Relaxed structures: PtPdSi2

Films of PtPdSi2 with (001) faces were cut to different thicknesses. Each has the bulk's composition, and bare surfaces. Indices refer to the conventional cell of the ordered crystal (P21/m). The in-plane lattice was held at the bulk's, and all atoms relaxed.

The (001) surface of PtPdSi2 (P21/m), 6.1 Å film, relaxed in PBE (VASP):
8
Lattice="5.6409 0 0 0 3.5607 0 0 0 18.1119" pbc="T T F"
Si 3.967 0.89 6.601
Pt 5.509 2.67 7.454
Pd 2.793 2.67 7.843
Si 1.157 0.89 8.437
Si 4.47 2.67 9.675
Pd 2.833 0.89 10.269
Pt 0.118 0.89 10.658
Si 1.66 2.67 11.511

The (001) surface of PtPdSi2 (P21/m), 12.1 Å film, relaxed in PBE (VASP):
16
Lattice="5.6409 0 0 0 3.5607 0 0 0 24.1735" pbc="T T F"
Si 3.974 0.89 6.577
Pt 5.565 2.67 7.342
Pd 2.809 2.67 7.884
Si 1.073 0.89 8.486
Si 4.6 2.67 9.55
Pd 2.808 0.89 10.235
Pt 5.627 0.89 10.887
Si 1.761 2.67 11.605
Si 3.852 0.89 12.569
Pt 5.627 2.67 13.287
Pd 2.805 2.67 13.939
Si 1.013 0.89 14.623
Si 4.54 2.67 15.687
Pd 2.804 0.89 16.29
Pt 0.048 0.89 16.831
Si 1.639 2.67 17.597

The (001) surface of PtPdSi2 (P21/m), 18.2 Å film, relaxed in PBE (VASP):
24
Lattice="5.6409 0 0 0 3.5607 0 0 0 30.2351" pbc="T T F"
Si 3.972 0.89 6.571
Pt 5.565 2.67 7.344
Pd 2.812 2.67 7.877
Si 1.077 0.89 8.483
Si 4.601 2.67 9.548
Pd 2.815 0.89 10.221
Pt 5.635 0.89 10.89
Si 1.775 2.67 11.598
Si 3.843 0.89 12.553
Pt 5.629 2.67 13.275
Pd 2.803 2.67 13.954
Si 0.982 0.89 14.635
Si 4.618 2.67 15.6
Pd 2.796 0.89 16.281
Pt 5.611 0.89 16.96
Si 1.756 2.67 17.682
Si 3.824 0.89 18.637
Pt 5.605 2.67 19.345
Pd 2.784 2.67 20.014
Si 0.998 0.89 20.688
Si 4.523 2.67 21.753
Pd 2.787 0.89 22.358
Pt 0.034 0.89 22.891
Si 1.627 2.67 23.664
